Relaxed structures: FeP

Films of FeP with (100) faces were cut to different thicknesses. Each has the bulk's composition, and bare surfaces. The in-plane lattice was held at the bulk's, and all atoms relaxed.

The (100) surface of FeP (Pnma), 5.1 Å film, spin-polarized, not the ground state, relaxed in PBEsol:
8
Lattice="5.6992 0 0 0 3.0071 0 0 0 17.4875" pbc="T T F"
P 3.205 0.683 6.546
Fe 1.145 0.683 7.492
Fe 4.581 2.186 7.463
P 2.467 2.186 8.397
P 5.316 0.683 9.091
Fe 1.732 0.683 10.025
Fe 3.995 2.186 9.995
P 0.355 2.186 10.941

The (100) surface of FeP (Pnma), 7.6 Å film, spin-polarized, not the ground state, relaxed in PBEsol:
12
Lattice="5.6992 0 0 0 3.0071 0 0 0 20.0355" pbc="T T F"
P 3.195 0.683 6.546
Fe 1.181 0.683 7.49
Fe 4.578 2.186 7.454
P 2.472 2.186 8.392
P 5.314 0.683 9.021
Fe 1.717 0.683 10.028
Fe 3.982 2.186 10.007
P 0.385 2.186 11.015
P 3.227 0.683 11.644
Fe 4.518 2.186 12.546
Fe 1.121 0.683 12.581
P 2.504 2.186 13.49

The (100) surface of FeP (Pnma), 10.2 Å film, spin-polarized, not the ground state, relaxed in PBEsol:
16
Lattice="5.6992 0 0 0 3.0071 0 0 0 22.5835" pbc="T T F"
P 3.19 0.683 6.547
Fe 1.184 0.683 7.486
Fe 4.578 2.186 7.451
P 2.468 2.186 8.389
P 5.317 0.683 9.014
Fe 1.698 0.683 10.025
Fe 3.982 2.186 10.006
P 0.38 2.186 10.989
P 3.23 0.683 11.595
Fe 1.133 0.683 12.577
Fe 4.547 2.186 12.559
P 2.467 2.186 13.569
P 5.318 0.683 14.194
Fe 1.728 0.683 15.132
Fe 4.033 2.186 15.097
P 0.341 2.186 16.037
